Relaxed structures: RbLi2BaSe4

In RbLi2BaSe4, every Ba atom was replaced by Ca, Sr or Pb. Each began in the structure of RbLi2BaSe4, and the atoms and the lattice relaxed within its symmetry.

RbLi2CaSe4 (I4mm), held on the lattice of RbLi2BaSe4, relaxed in LDA (VASP):
{"group": "I4mm", "cell": {"a": 4.064, "c": 23.418}, "sites": [["Ca", "2a", 0, 0, 0.8803], ["Li", "4b", 0, 0.5, 0.2567], ["Rb", "2a", 0, 0, 0.1166], ["Se", "2a", 0, 0, 0.3308], ["Se", "2a", 0, 0, 0.6975], ["Se", "4b", 0, 0.5, 0.4807]]}
